Tetragonal CaPdAuAg from first principles

The starting structure is a calculated one from the Alexandria database (agm005184841).

How was it computed?
r2SCAN: meta-GGA DFT, gave the structure
PBEsol: plane-wave DFT, relaxed for itself

Computing times, on virtual CPUs of a shared AMD EPYC server
Method | k-points | One run
r2SCAN | 12×12×12 | 72 s on 1 CPU
PBEsol | 12×12×12 | 63 s on 1 CPU
r2SCAN+SOC | 12×12×12 | 2.3 min on 2 CPUs
HSE06 | 10×10×10 | 60 s on 8 CPUs
HSE12s | 10×10×10 | 2 min on 8 CPUs
One run is the wall time to compute the 4-atom cell from scratch, at fixed geometry with those k-points, plus any analysis of its bands, orbitals and charges, which differs between methods.

The plasma energy is the unscreened one, from the bands' slopes on the Fermi surface, which was sampled on a fine grid of its own, and not on the k-mesh. It is not the plasmon's energy, which is shifted by transitions between bands. Among metals that have been measured, Drude fits to optical data mostly come within 10% of such values for simple and noble metals. They are up to about 40% lower for transition metals and their compounds, and lower still for strongly correlated ones. The mean over directions is a root mean square. Spin-orbit coupling can matter with Au: in tests on metals with 5d elements, it lowered the plasma energy by 5% typically and 17% at most. The resistivity is only the part that phonons cause in a perfect, ordered crystal, by the Boltzmann equation with harmonic phonons and no thermal expansion. In tests, half of 74 compounds measured 1.1 to 2 times r2SCAN's value, or 1.2 to 2.1 times PBEsol's, in part from their defects. A quarter measured more, carbides often several times as much, and a few about a third less than was computed. Spin-orbit coupling is left out, and can matter with Au: in tests with Ta, W, Re, Ir and Pt, leaving it out put the resistivity 4 to 36% low. The mean over directions is the inverse of the mean conductivity, and is near a polycrystal's value.

What does the calculation predict?
Property | r2SCAN | PBEsol
Formation energy (eV/atom) | −0.493 | −0.459
Volume per atom (Å³) | 18.72 | 18.09
Resistivity from phonons at 300 K (mean over directions), in μΩ cm | 6.9 | 6.0
Drude plasma energy (mean over directions), in eV | 5.53 | 5.37

It has no band gap in r2SCAN. It has none in HSE06 or HSE12s either.

What is known of its stability?
At 0 K, r2SCAN finds no imaginary vibration in a supercell of 256 atoms, though the machine-learned potential PET-MAD-S 1.6 finds a vibration that is very soft or unstable.

Where are the atoms?
Tetragonal, I-4m2 (No. 119), with a = 4.236 Å, c = 8.344 Å
Ca 2a (0, 0, 0)
Pd 2d (1/2, 0, 1/4)
Ag 2b (0, 0, 1/2)
Au 2c (0, 1/2, 1/4)